Relaxed structures: HfTaNb4N6

In HfTaNb4N6, one N atom in 24 (next to 3 Nb and 3 Ta) was replaced by C or O. All runs used one cell of 48 atoms, in which the atoms and the lattice relaxed.

HfTaNb4N6 (P-6m2), relaxed in PBEsol:
{"group": "P-6m2", "cell": {"a": 2.977, "c": 16.541}, "sites": [["Hf", "1a", 0, 0, 0], ["N", "2i", "2/3", "1/3", 0.0863], ["N", "2i", "2/3", "1/3", 0.2506], ["N", "2i", "2/3", "1/3", 0.4173], ["Nb", "2g", 0, 0, 0.3333], ["Nb", "2h", "1/3", "2/3", 0.1669], ["Ta", "1d", "1/3", "2/3", 0.5]]}

HfTaNb4N6 (P-6m2), relaxed in r2SCAN+SOC:
{"group": "P-6m2", "cell": {"a": 2.989, "c": 16.726}, "sites": [["Hf", "1a", 0, 0, 0], ["N", "2i", "2/3", "1/3", 0.0858], ["N", "2i", "2/3", "1/3", 0.2503], ["N", "2i", "2/3", "1/3", 0.4173], ["Nb", "2g", 0, 0, 0.3332], ["Nb", "2h", "1/3", "2/3", 0.1666], ["Ta", "1d", "1/3", "2/3", 0.5]]}

HfTaNb4N6 (P-6m2), relaxed in HSE06:
{"group": "P-6m2", "cell": {"a": 2.975, "c": 16.627}, "sites": [["Hf", "1a", 0, 0, 0], ["N", "2i", "2/3", "1/3", 0.0864], ["N", "2i", "2/3", "1/3", 0.2502], ["N", "2i", "2/3", "1/3", 0.4168], ["Nb", "2g", 0, 0, 0.333], ["Nb", "2h", "1/3", "2/3", 0.1667], ["Ta", "1d", "1/3", "2/3", 0.5]]}

C substituting for N (next to 3 Nb and 3 Ta) in HfTaNb4N6 (P-6m2), 1 in 24, relaxed in r2SCAN:
{"group": "P3m1", "cell": {"a": 5.99, "c": 16.689}, "sites": [["C", "1a", 0, 0, 0.5832], ["Hf", "1c", "2/3", "1/3", 0], ["Hf", "3d", 0.1667, 0.3333, 0.9998], ["N", "1a", 0, 0, 0.0859], ["N", "1a", 0, 0, 0.2504], ["N", "1a", 0, 0, 0.4168], ["N", "1a", 0, 0, 0.7501], ["N", "1a", 0, 0, 0.9141], ["N", "3d", 0, 0.5, 0.0859], ["N", "3d", 0.0002, 0.5001, 0.9139], ["N", "3d", 0.0003, 0.5001, 0.5825], ["N", "3d", 0.0014, 0.5007, 0.4171], ["N", "3d", 0.5001, 0.0003, 0.2505], ["N", "3d", 0.5007, 0.0014, 0.7499], ["Nb", "1b", "1/3", "2/3", 0.1667], ["Nb", "1b", "1/3", "2/3", 0.8327], ["Nb", "1c", "2/3", "1/3", 0.3339], ["Nb", "1c", "2/3", "1/3", 0.6668], ["Nb", "3d", 0.166, 0.332, 0.6659], ["Nb", "3d", 0.1667, 0.3335, 0.3334], ["Nb", "3d", 0.3334, 0.1667, 0.1668], ["Nb", "3d", 0.3336, 0.1668, 0.8331], ["Ta", "1b", "1/3", "2/3", 0.4999], ["Ta", "3d", 0.332, 0.166, 0.5009]]}

C substituting for N (next to 3 Nb and 3 Ta) in HfTaNb4N6 (P-6m2), 1 in 24, relaxed in PBEsol:
{"group": "P3m1", "cell": {"a": 5.965, "c": 16.507}, "sites": [["C", "1a", 0, 0, 0.5832], ["Hf", "1c", "2/3", "1/3", 0], ["Hf", "3d", 0.1667, 0.3333, 0.9999], ["N", "1a", 0, 0, 0.0863], ["N", "1a", 0, 0, 0.2507], ["N", "1a", 0, 0, 0.4167], ["N", "1a", 0, 0, 0.7498], ["N", "1a", 0, 0, 0.9137], ["N", "3d", 0, 0.5, 0.0863], ["N", "3d", 0.0002, 0.5001, 0.9136], ["N", "3d", 0.0003, 0.5001, 0.5826], ["N", "3d", 0.0015, 0.5007, 0.417], ["N", "3d", 0.5002, 0.0003, 0.2508], ["N", "3d", 0.5007, 0.0014, 0.7495], ["Nb", "1b", "1/3", "2/3", 0.167], ["Nb", "1b", "1/3", "2/3", 0.8325], ["Nb", "1c", "2/3", "1/3", 0.334], ["Nb", "1c", "2/3", "1/3", 0.6666], ["Nb", "3d", 0.1662, 0.3324, 0.666], ["Nb", "3d", 0.1668, 0.3335, 0.3335], ["Nb", "3d", 0.3334, 0.1667, 0.167], ["Nb", "3d", 0.3335, 0.1668, 0.8329], ["Ta", "1b", "1/3", "2/3", 0.5], ["Ta", "3d", 0.3323, 0.1662, 0.5008]]}

C substituting for N (next to 3 Nb and 3 Ta) in HfTaNb4N6 (P-6m2), 1 in 24, relaxed in r2SCAN+SOC:
{"group": "P3m1", "cell": {"a": 5.989, "c": 16.687}, "sites": [["C", "1a", 0, 0, 0.5832], ["Hf", "1c", "2/3", "1/3", 0.9999], ["Hf", "3d", 0.1667, 0.3333, 0.9998], ["N", "1a", 0, 0, 0.0858], ["N", "1a", 0, 0, 0.2504], ["N", "1a", 0, 0, 0.4168], ["N", "1a", 0, 0, 0.7501], ["N", "1a", 0, 0, 0.9141], ["N", "3d", 0, 0.5, 0.0858], ["N", "3d", 0.0002, 0.5001, 0.914], ["N", "3d", 0.0003, 0.5001, 0.5824], ["N", "3d", 0.0014, 0.5007, 0.4171], ["N", "3d", 0.5001, 0.0003, 0.2505], ["N", "3d", 0.5007, 0.0013, 0.7499], ["Nb", "1b", "1/3", "2/3", 0.1667], ["Nb", "1b", "1/3", "2/3", 0.8328], ["Nb", "1c", "2/3", "1/3", 0.3339], ["Nb", "1c", "2/3", "1/3", 0.6668], ["Nb", "3d", 0.166, 0.332, 0.6659], ["Nb", "3d", 0.1667, 0.3335, 0.3334], ["Nb", "3d", 0.3334, 0.1667, 0.1667], ["Nb", "3d", 0.3336, 0.1668, 0.8332], ["Ta", "1b", "1/3", "2/3", 0.4999], ["Ta", "3d", 0.332, 0.166, 0.5009]]}

C substituting for N (next to 3 Nb and 3 Ta) in HfTaNb4N6 (P-6m2), 1 in 24, relaxed in HSE06:
{"group": "P3m1", "cell": {"a": 5.962, "c": 16.584}, "sites": [["C", "1a", 0, 0, 0.5837], ["Hf", "1c", "2/3", "1/3", 0.9999], ["Hf", "3d", 0.1666, 0.3333, 0.9998], ["N", "1a", 0, 0, 0.0863], ["N", "1a", 0, 0, 0.2503], ["N", "1a", 0, 0, 0.4162], ["N", "1a", 0, 0, 0.7502], ["N", "1a", 0, 0, 0.9136], ["N", "3d", 0, 0.5, 0.0864], ["N", "3d", 0.0002, 0.5001, 0.9134], ["N", "3d", 0.0003, 0.5002, 0.583], ["N", "3d", 0.0014, 0.5007, 0.4165], ["N", "3d", 0.5001, 0.0003, 0.2504], ["N", "3d", 0.5007, 0.0013, 0.75], ["Nb", "1b", "1/3", "2/3", 0.1669], ["Nb", "1b", "1/3", "2/3", 0.8326], ["Nb", "1c", "2/3", "1/3", 0.3338], ["Nb", "1c", "2/3", "1/3", 0.667], ["Nb", "3d", 0.166, 0.3321, 0.6661], ["Nb", "3d", 0.1667, 0.3335, 0.3333], ["Nb", "3d", 0.3334, 0.1667, 0.1669], ["Nb", "3d", 0.3336, 0.1668, 0.833], ["Ta", "1b", "1/3", "2/3", 0.4999], ["Ta", "3d", 0.332, 0.166, 0.5009]]}

O substituting for N (next to 3 Nb and 3 Ta) in HfTaNb4N6 (P-6m2), 1 in 24, relaxed in r2SCAN:
{"group": "P3m1", "cell": {"a": 5.973, "c": 16.791}, "sites": [["Hf", "1c", "2/3", "1/3", 0.0004], ["Hf", "3d", 0.1667, 0.3333, 0.0003], ["N", "1a", 0, 0, 0.0859], ["N", "1a", 0, 0, 0.2499], ["N", "1a", 0, 0, 0.4178], ["N", "1a", 0, 0, 0.7495], ["N", "1a", 0, 0, 0.9145], ["N", "3d", 0.0001, 0.5, 0.2499], ["N", "3d", 0.0002, 0.5001, 0.7501], ["N", "3d", 0.5, 0, 0.0859], ["N", "3d", 0.5, 0, 0.9145], ["N", "3d", 0.5001, 0.0002, 0.4173], ["N", "3d", 0.5002, 0.0004, 0.5826], ["Nb", "1b", "1/3", "2/3", 0.1663], ["Nb", "1b", "1/3", "2/3", 0.8342], ["Nb", "1c", "2/3", "1/3", 0.3323], ["Nb", "1c", "2/3", "1/3", 0.6669], ["Nb", "3d", 0.1665, 0.3331, 0.3324], ["Nb", "3d", 0.1688, 0.3377, 0.6685], ["Nb", "3d", 0.3331, 0.1666, 0.8341], ["Nb", "3d", 0.3333, 0.1667, 0.1663], ["O", "1a", 0, 0, 0.582], ["Ta", "1b", "1/3", "2/3", 0.5002], ["Ta", "3d", 0.3375, 0.1688, 0.4982]]}

O substituting for N (next to 3 Nb and 3 Ta) in HfTaNb4N6 (P-6m2), 1 in 24, relaxed in PBEsol:
{"group": "P3m1", "cell": {"a": 5.951, "c": 16.592}, "sites": [["Hf", "1c", "2/3", "1/3", 0.0003], ["Hf", "3d", 0.1667, 0.3333, 0.0003], ["N", "1a", 0, 0, 0.0863], ["N", "1a", 0, 0, 0.2502], ["N", "1a", 0, 0, 0.4177], ["N", "1a", 0, 0, 0.7492], ["N", "1a", 0, 0, 0.9141], ["N", "3d", 0.0001, 0.5, 0.7499], ["N", "3d", 0.0001, 0.5, 0.2502], ["N", "3d", 0.5, 0, 0.0863], ["N", "3d", 0.5, 0, 0.9141], ["N", "3d", 0.5, 0.0001, 0.4171], ["N", "3d", 0.5002, 0.0005, 0.5826], ["Nb", "1b", "1/3", "2/3", 0.1665], ["Nb", "1b", "1/3", "2/3", 0.8338], ["Nb", "1c", "2/3", "1/3", 0.3325], ["Nb", "1c", "2/3", "1/3", 0.6668], ["Nb", "3d", 0.1665, 0.3331, 0.3326], ["Nb", "3d", 0.1689, 0.3377, 0.6683], ["Nb", "3d", 0.3331, 0.1666, 0.8338], ["Nb", "3d", 0.3333, 0.1667, 0.1666], ["O", "1a", 0, 0, 0.582], ["Ta", "1b", "1/3", "2/3", 0.5002], ["Ta", "3d", 0.3374, 0.1687, 0.4983]]}

O substituting for N (next to 3 Nb and 3 Ta) in HfTaNb4N6 (P-6m2), 1 in 24, relaxed in r2SCAN+SOC:
{"group": "P3m1", "cell": {"a": 5.972, "c": 16.788}, "sites": [["Hf", "1c", "2/3", "1/3", 0.0003], ["Hf", "3d", 0.1667, 0.3333, 0.0003], ["N", "1a", 0, 0, 0.0858], ["N", "1a", 0, 0, 0.2499], ["N", "1a", 0, 0, 0.4178], ["N", "1a", 0, 0, 0.7495], ["N", "1a", 0, 0, 0.9146], ["N", "3d", 0.0001, 0.5, 0.2499], ["N", "3d", 0.0002, 0.5001, 0.7501], ["N", "3d", 0.5, 0, 0.0858], ["N", "3d", 0.5, 0, 0.9146], ["N", "3d", 0.5001, 0.0002, 0.4173], ["N", "3d", 0.5002, 0.0004, 0.5825], ["Nb", "1b", "1/3", "2/3", 0.1662], ["Nb", "1b", "1/3", "2/3", 0.8342], ["Nb", "1c", "2/3", "1/3", 0.3323], ["Nb", "1c", "2/3", "1/3", 0.6669], ["Nb", "3d", 0.1665, 0.3331, 0.3324], ["Nb", "3d", 0.1688, 0.3377, 0.6685], ["Nb", "3d", 0.3331, 0.1666, 0.8341], ["Nb", "3d", 0.3333, 0.1667, 0.1663], ["O", "1a", 0, 0, 0.5821], ["Ta", "1b", "1/3", "2/3", 0.5002], ["Ta", "3d", 0.3375, 0.1688, 0.4982]]}

O substituting for N (next to 3 Nb and 3 Ta) in HfTaNb4N6 (P-6m2), 1 in 24, relaxed in HSE06:
{"group": "P3m1", "cell": {"a": 5.945, "c": 16.682}, "sites": [["Hf", "1c", "2/3", "1/3", 0.0003], ["Hf", "3d", 0.1667, 0.3333, 0.0003], ["N", "1a", 0, 0, 0.0864], ["N", "1a", 0, 0, 0.25], ["N", "1a", 0, 0, 0.4174], ["N", "1a", 0, 0, 0.7493], ["N", "1a", 0, 0, 0.9139], ["N", "3d", 0.0001, 0.5, 0.25], ["N", "3d", 0.0003, 0.5001, 0.7499], ["N", "3d", 0.5, 0, 0.9139], ["N", "3d", 0.5, 0, 0.0864], ["N", "3d", 0.5001, 0.0003, 0.4169], ["N", "3d", 0.5002, 0.0004, 0.583], ["Nb", "1b", "1/3", "2/3", 0.1665], ["Nb", "1b", "1/3", "2/3", 0.8339], ["Nb", "1c", "2/3", "1/3", 0.3323], ["Nb", "1c", "2/3", "1/3", 0.6669], ["Nb", "3d", 0.1666, 0.3331, 0.3324], ["Nb", "3d", 0.1688, 0.3376, 0.6685], ["Nb", "3d", 0.3331, 0.1666, 0.8339], ["Nb", "3d", 0.3333, 0.1667, 0.1665], ["O", "1a", 0, 0, 0.5825], ["Ta", "1b", "1/3", "2/3", 0.5001], ["Ta", "3d", 0.3374, 0.1687, 0.4983]]}
